Relaxed structures: Ga3Al5P8

In Ga3Al5P8, one Ga atom in 6 (site 2 of 2) was replaced by Si, Zn or Sn. All runs used one cell of 32 atoms, in which the atoms and the lattice relaxed.

Ga3Al5P8 (Amm2), relaxed in r2SCAN+D3(BJ)-ATM+SOC:
{"group": "Amm2", "cell": {"a": 3.857, "b": 7.713, "c": 21.779}, "sites": [["Al", "2b", 0.5, 0, 0.1246], ["Al", "2b", 0.5, 0, 0.6249], ["Al", "2b", 0.5, 0, 0.8753], ["Al", "4d", 0, 0.2494, 0.2501], ["Ga", "2b", 0.5, 0, 0.3753], ["Ga", "4d", 0, 0.2498, 0.4999], ["P", "2a", 0, 0, 0.1872], ["P", "2a", 0, 0, 0.4375], ["P", "2a", 0, 0, 0.6876], ["P", "2a", 0, 0, 0.9376], ["P", "4e", 0.5, 0.2496, 0.5623], ["P", "4e", 0.5, 0.2498, 0.3127]]}

Ga3Al5P8 (Amm2), relaxed in HSE06:
{"group": "Amm2", "cell": {"a": 3.87, "b": 7.74, "c": 21.884}, "sites": [["Al", "2a", 0, 0, 0.1249], ["Al", "2a", 0, 0, 0.625], ["Al", "2a", 0, 0, 0.8751], ["Al", "4e", 0.5, 0.2498, 0.25], ["Ga", "2a", 0, 0, 0.3751], ["Ga", "4e", 0.5, 0.25, 0.5], ["P", "2b", 0.5, 0, 0.1874], ["P", "2b", 0.5, 0, 0.4375], ["P", "2b", 0.5, 0, 0.6875], ["P", "2b", 0.5, 0, 0.9374], ["P", "4d", 0, 0.2498, 0.8125], ["P", "4d", 0, 0.2499, 0.5625]]}

Si substituting for Ga (site 2 of 2) in Ga3Al5P8 (Amm2), 1 in 6, relaxed in r2SCAN:
32
Lattice="0 7.7211 0 7.8091 0 0 -3.9045 3.8605 -10.7612" pbc="T T T"
P -1.952 5.821 -9.469
P -1.952 9.621 -9.469
P 1.952 5.81 -9.411
P 1.952 9.632 -9.411
Al -1.952 3.861 -8.132
Al 1.952 3.861 -8.079
Al -1.952 7.721 -8.067
Al 1.952 7.721 -8.013
P -0.015 3.861 -6.761
P 3.92 3.861 -6.761
P -0.028 7.721 -6.682
P 3.933 7.721 -6.682
Al 0.002 1.965 -5.358
Al 3.903 1.965 -5.358
Al 0.002 5.756 -5.358
Al 3.903 5.756 -5.358
P 1.952 1.937 -4.04
P 5.857 1.995 -3.976
P 5.857 5.726 -3.976
P 1.952 5.784 -4.04
Ga 1.952 3.861 -2.688
Al 1.952 7.721 -2.689
Si 5.857 3.861 -2.644
Al 5.857 7.721 -2.647
P -0.042 3.861 -1.416
P 3.946 3.861 -1.416
P 0.003 7.721 -1.349
P 3.902 7.721 -1.349
Ga 3.929 1.94 -0.014
Ga 7.784 1.94 -0.014
Ga 3.929 5.781 -0.014
Ga 7.784 5.781 -0.014

Si substituting for Ga (site 2 of 2) in Ga3Al5P8 (Amm2), 1 in 6, relaxed in PBEsol:
32
Lattice="0 7.7083 0 7.8002 0 0 -3.9001 3.8542 -10.7276" pbc="T T T"
P -1.95 5.815 -9.447
P 1.95 5.804 -9.381
P -1.95 9.602 -9.447
P 1.95 9.612 -9.381
Al -1.95 3.854 -8.116
Al 1.95 3.854 -8.055
Al -1.95 7.708 -8.04
Al 1.95 7.708 -7.978
P -0.018 3.854 -6.746
P 3.918 3.854 -6.746
P -0.031 7.708 -6.656
P 3.931 7.708 -6.656
Al 0 1.965 -5.341
Al 3.9 1.965 -5.341
Al 0 5.743 -5.341
Al 3.9 5.743 -5.341
P 1.95 1.936 -4.028
P 5.85 1.994 -3.963
P 5.85 5.714 -3.963
P 1.95 5.773 -4.028
Ga 1.95 3.854 -2.681
Al 1.95 7.708 -2.679
Si 5.85 3.854 -2.635
Al 5.85 7.708 -2.639
P -0.039 3.854 -1.41
P 3.939 3.854 -1.41
P 0.003 7.708 -1.342
P 3.897 7.708 -1.342
Ga 3.927 1.938 -0.013
Ga 7.773 1.938 -0.013
Ga 3.927 5.77 -0.013
Ga 7.773 5.77 -0.013

Si substituting for Ga (site 2 of 2) in Ga3Al5P8 (Amm2), 1 in 6, relaxed in r2SCAN+D3(BJ)-ATM+SOC:
32
Lattice="0 7.6951 0 7.7839 0 0 -3.892 3.8475 -10.7214" pbc="T T T"
P -1.946 5.802 -9.436
P 1.946 5.791 -9.376
P -1.946 9.588 -9.436
P 1.946 9.599 -9.376
Al -1.946 3.848 -8.104
Al 1.946 3.848 -8.05
Al -1.946 7.695 -8.037
Al 1.946 7.695 -7.981
P -0.016 3.848 -6.737
P 3.908 3.848 -6.737
P -0.029 7.695 -6.657
P 3.921 7.695 -6.657
Al 0.001 1.959 -5.338
Al 3.89 1.959 -5.338
Al 0.001 5.736 -5.338
Al 3.89 5.736 -5.338
P 1.946 1.931 -4.025
P 5.838 1.989 -3.962
P 5.838 5.706 -3.962
P 1.946 5.764 -4.025
Ga 1.946 3.848 -2.678
Al 1.946 7.695 -2.678
Si 5.838 3.848 -2.634
Al 5.838 7.695 -2.638
P -0.041 3.848 -1.41
P 3.933 3.848 -1.41
P 0.003 7.695 -1.343
P 3.889 7.695 -1.343
Ga 3.917 1.934 -0.013
Ga 7.759 1.934 -0.013
Ga 3.917 5.761 -0.013
Ga 7.759 5.761 -0.013

Si substituting for Ga (site 2 of 2) in Ga3Al5P8 (Amm2), 1 in 6, relaxed in HSE06:
32
Lattice="0 7.734 0 7.7706 0 0 -3.8853 3.867 -10.8008" pbc="T T T"
P -1.943 5.829 -9.496
P -1.943 9.64 -9.496
P 1.943 5.817 -9.433
P 1.943 9.651 -9.433
Al -1.943 3.867 -8.156
Al 1.943 3.867 -8.1
Al -1.943 7.734 -8.1
Al 1.943 7.734 -8.042
P -0.016 3.867 -6.776
P 3.902 3.867 -6.776
P -0.029 7.734 -6.707
P 3.915 7.734 -6.707
Al -0.001 1.963 -5.385
Al 3.886 1.963 -5.385
Al -0.001 5.771 -5.385
Al 3.886 5.771 -5.385
P 1.943 1.933 -4.058
P 1.943 5.801 -4.058
P 5.828 1.994 -3.988
P 5.828 5.74 -3.988
Ga 1.943 3.867 -2.72
Si 5.828 3.867 -2.676
Al 1.943 7.734 -2.702
Al 5.828 7.734 -2.667
P -0.05 3.867 -1.415
P 3.935 3.867 -1.415
P 0.002 7.734 -1.355
P 3.884 7.734 -1.355
Ga 3.913 1.938 -0.013
Ga 7.743 1.938 -0.013
Ga 3.913 5.796 -0.013
Ga 7.743 5.796 -0.013

Zn substituting for Ga (site 2 of 2) in Ga3Al5P8 (Amm2), 1 in 6, relaxed in r2SCAN:
32
Lattice="0 7.7196 0 7.698 0 0 -3.849 3.8598 -10.9996" pbc="T T T"
P -1.924 5.783 -9.614
P 1.924 5.786 -9.638
P -1.924 9.656 -9.614
P 1.924 9.653 -9.638
Al 1.924 3.86 -8.255
Al 1.924 7.72 -8.271
Al -1.924 3.86 -8.236
Al -1.924 7.72 -8.249
P 0.006 3.86 -6.868
P 3.843 3.86 -6.868
P 0.011 7.72 -6.886
P 3.838 7.72 -6.886
Al -0.013 5.795 -5.492
Al 3.862 5.795 -5.492
Al -0.013 9.644 -5.492
Al 3.862 9.644 -5.492
P 1.924 1.93 -4.117
P 5.773 1.931 -4.124
P 1.924 5.79 -4.117
P 5.773 5.789 -4.124
Zn 5.773 3.86 -2.768
Al 5.773 7.72 -2.762
Ga 1.924 3.86 -2.745
Al 1.924 7.72 -2.741
P -0.008 3.86 -1.363
P 3.857 3.86 -1.363
P -0.002 7.72 -1.372
P 3.851 7.72 -1.372
Ga 0.01 1.938 -0.009
Ga 3.839 1.938 -0.009
Ga 0.01 5.782 -0.009
Ga 3.839 5.782 -0.009

Zn substituting for Ga (site 2 of 2) in Ga3Al5P8 (Amm2), 1 in 6, relaxed in PBEsol:
32
Lattice="0 7.7021 0 7.6815 0 0 -3.8408 3.851 -10.9773" pbc="T T T"
P -1.92 5.771 -9.599
P 1.92 5.773 -9.624
P -1.92 9.633 -9.599
P 1.92 9.631 -9.624
Al 1.92 7.702 -8.257
Al -1.92 3.851 -8.221
Al 1.92 3.851 -8.241
Al -1.92 7.702 -8.233
P 0.006 3.851 -6.854
P 3.835 3.851 -6.854
P 0.012 7.702 -6.87
P 3.829 7.702 -6.87
Al -0.014 5.782 -5.478
Al 3.855 5.782 -5.478
Al -0.014 9.622 -5.478
Al 3.855 9.622 -5.478
P 1.92 1.929 -4.105
P 5.761 1.937 -4.106
P 1.92 5.773 -4.105
P 5.761 5.765 -4.106
Zn 5.761 3.851 -2.757
Al 5.761 7.702 -2.759
Ga 1.92 3.851 -2.731
Al 1.92 7.702 -2.735
P -0.016 3.851 -1.368
P 3.856 3.851 -1.368
P -0.003 7.702 -1.367
P 3.844 7.702 -1.367
Ga 0.01 1.937 -0.012
Ga 3.831 1.937 -0.012
Ga 0.01 5.765 -0.012
Ga 3.831 5.765 -0.012

Zn substituting for Ga (site 2 of 2) in Ga3Al5P8 (Amm2), 1 in 6, relaxed in r2SCAN+D3(BJ)-ATM+SOC:
32
Lattice="0 7.6934 0 7.6704 0 0 -3.8352 3.8467 -10.9632" pbc="T T T"
P -1.918 5.764 -9.582
P 1.918 5.767 -9.607
P -1.918 9.623 -9.582
P 1.918 9.62 -9.607
Al -1.918 3.847 -8.209
Al 1.918 3.847 -8.229
Al -1.918 7.693 -8.222
Al 1.918 7.693 -8.244
P 0.011 7.693 -6.862
P 3.824 7.693 -6.862
P 0.006 3.847 -6.846
P 3.83 3.847 -6.846
Al -0.013 5.776 -5.474
Al 3.848 5.776 -5.474
Al -0.013 9.611 -5.474
Al 3.848 9.611 -5.474
P 1.918 1.924 -4.103
P 5.753 1.926 -4.108
P 1.918 5.77 -4.103
P 5.753 5.768 -4.108
Zn 5.753 3.847 -2.758
Al 5.753 7.693 -2.753
Ga 1.918 3.847 -2.736
Al 1.918 7.693 -2.732
P -0.009 3.847 -1.359
P 3.844 3.847 -1.359
P -0.002 7.693 -1.367
P 3.837 7.693 -1.367
Ga 0.01 1.931 -0.009
Ga 3.826 1.931 -0.009
Ga 0.01 5.762 -0.009
Ga 3.826 5.762 -0.009

Zn substituting for Ga (site 2 of 2) in Ga3Al5P8 (Amm2), 1 in 6, relaxed in HSE06:
32
Lattice="0 7.7202 0 7.7025 0 0 -3.8512 3.8601 -11.0236" pbc="T T T"
P 1.926 5.784 -9.653
P 1.926 9.657 -9.653
P -1.926 5.78 -9.624
P -1.926 9.66 -9.624
Al 1.926 3.86 -8.265
Al -1.926 7.72 -8.263
Al 1.926 7.72 -8.29
Al -1.926 3.86 -8.241
P 0.007 3.86 -6.879
P 3.844 3.86 -6.879
P 0.013 7.72 -6.906
P 3.838 7.72 -6.906
Al -0.01 5.8 -5.509
Al 3.862 5.8 -5.509
Al -0.01 9.64 -5.509
Al 3.862 9.64 -5.509
P 1.926 1.925 -4.133
P 5.777 1.919 -4.148
P 1.926 5.795 -4.133
P 5.777 5.801 -4.148
Ga 1.926 3.86 -2.763
Zn 5.777 3.86 -2.786
Al 1.926 7.72 -2.751
Al 5.777 7.72 -2.771
P 0.001 3.86 -1.354
P 3.851 3.86 -1.354
P -0.001 7.72 -1.381
P 3.853 7.72 -1.381
Ga 0.011 1.932 -0.001
Ga 3.84 1.932 -0.001
Ga 0.011 5.788 -0.001
Ga 3.84 5.788 -0.001

Sn substituting for Ga (site 2 of 2) in Ga3Al5P8 (Amm2), 1 in 6, relaxed in r2SCAN:
32
Lattice="0 7.8275 0 7.768 0 0 -3.884 3.9137 -10.9258" pbc="T T T"
Ga -3.871 5.84 -10.896
Ga -0.014 5.84 -10.896
Ga -3.871 9.815 -10.896
Ga -0.014 9.815 -10.896
P 1.942 5.855 -9.564
P 1.942 9.8 -9.564
P -1.942 5.855 -9.526
P -1.942 9.8 -9.526
Al 1.942 7.827 -8.254
Al -1.942 3.914 -8.162
Al 1.942 3.914 -8.184
Al -1.942 7.827 -8.202
P 0.026 7.827 -6.873
P 3.858 7.827 -6.873
P 0.004 3.914 -6.802
P 3.88 3.914 -6.802
Al 0.033 5.901 -5.496
Al 3.851 5.901 -5.496
Al 0.033 9.754 -5.496
Al 3.851 9.754 -5.496
P 5.826 1.771 -4.192
P 5.826 6.057 -4.192
P 1.942 1.951 -4.083
P 1.942 5.876 -4.083
Sn 5.826 3.914 -2.812
Ga 1.942 3.914 -2.743
Al 1.942 7.827 -2.726
Al 5.826 7.827 -2.676
P 0.013 7.827 -1.352
P 3.871 7.827 -1.352
P 0.089 3.914 -1.276
P 3.795 3.914 -1.276

Sn substituting for Ga (site 2 of 2) in Ga3Al5P8 (Amm2), 1 in 6, relaxed in PBEsol:
32
Lattice="0 7.8182 0 7.7531 0 0 -3.8765 3.9091 -10.8898" pbc="T T T"
Ga -3.864 5.835 -10.861
Ga -0.013 5.835 -10.861
Ga -3.864 9.802 -10.861
Ga -0.013 9.802 -10.861
P 1.938 5.847 -9.535
P -1.938 5.85 -9.498
P -1.938 9.786 -9.498
P 1.938 9.79 -9.535
Al 1.938 3.909 -8.158
Al -1.938 7.818 -8.175
Al 1.938 7.818 -8.23
Al -1.938 3.909 -8.139
P 0.003 3.909 -6.78
P 3.873 3.909 -6.78
P 0.026 7.818 -6.85
P 3.851 7.818 -6.85
Al 0.036 5.893 -5.479
Al 3.841 5.893 -5.479
Al 0.036 9.743 -5.479
Al 3.841 9.743 -5.479
P 5.815 1.767 -4.178
P 5.815 6.051 -4.178
P 1.938 1.952 -4.066
P 1.938 5.866 -4.066
Sn 5.815 3.909 -2.807
Ga 1.938 3.909 -2.734
Al 1.938 7.818 -2.719
Al 5.815 7.818 -2.656
P 0.089 3.909 -1.271
P 3.788 3.909 -1.271
P 0.016 7.818 -1.342
P 3.86 7.818 -1.342

Sn substituting for Ga (site 2 of 2) in Ga3Al5P8 (Amm2), 1 in 6, relaxed in r2SCAN+D3(BJ)-ATM+SOC:
32
Lattice="0 7.8039 0 7.7411 0 0 -3.8705 3.9019 -10.8809" pbc="T T T"
Ga -3.858 5.823 -10.852
Ga -0.013 5.823 -10.852
Ga -3.858 9.785 -10.852
Ga -0.013 9.785 -10.852
P -1.935 5.838 -9.488
P 1.935 5.837 -9.525
P -1.935 9.77 -9.488
P 1.935 9.771 -9.525
Al 1.935 3.902 -8.151
Al -1.935 7.804 -8.168
Al 1.935 7.804 -8.22
Al -1.935 3.902 -8.13
P 0.004 3.902 -6.774
P 3.867 3.902 -6.774
P 0.025 7.804 -6.844
P 3.845 7.804 -6.844
Al 0.034 5.883 -5.474
Al 3.837 5.883 -5.474
Al 0.034 9.725 -5.474
Al 3.837 9.725 -5.474
P 5.806 1.767 -4.173
P 5.806 6.037 -4.173
P 1.935 1.946 -4.066
P 1.935 5.858 -4.066
Sn 5.806 3.902 -2.801
Ga 1.935 3.902 -2.734
Al 1.935 7.804 -2.715
Al 5.806 7.804 -2.662
P 0.088 3.902 -1.271
P 3.782 3.902 -1.271
P 0.013 7.804 -1.345
P 3.857 7.804 -1.345

Sn substituting for Ga (site 2 of 2) in Ga3Al5P8 (Amm2), 1 in 6, relaxed in HSE06:
32
Lattice="0 7.7961 0 7.7665 0 0 -3.8833 3.8981 -10.9681" pbc="T T T"
Ga -3.87 5.812 -10.935
Ga -0.013 5.812 -10.935
Ga -3.87 9.78 -10.935
Ga -0.013 9.78 -10.935
P -1.942 5.832 -9.561
P 1.942 5.833 -9.6
P -1.942 9.76 -9.561
P 1.942 9.759 -9.6
Al 1.942 7.796 -8.273
Al -1.942 3.898 -8.188
Al 1.942 3.898 -8.217
Al -1.942 7.796 -8.228
P 0.021 7.796 -6.894
P 3.863 7.796 -6.894
P 0.007 3.898 -6.835
P 3.876 3.898 -6.835
Al 0.034 5.872 -5.518
Al 3.849 5.872 -5.518
Al 0.034 9.72 -5.518
Al 3.849 9.72 -5.518
P 5.825 1.801 -4.204
P 5.825 5.995 -4.204
P 1.942 1.939 -4.107
P 1.942 5.857 -4.107
Ga 1.942 3.898 -2.769
Sn 5.825 3.898 -2.784
Al 1.942 7.796 -2.74
Al 5.825 7.796 -2.7
P 0.01 7.796 -1.369
P 3.873 7.796 -1.369
P 0.095 3.898 -1.286
P 3.788 3.898 -1.286
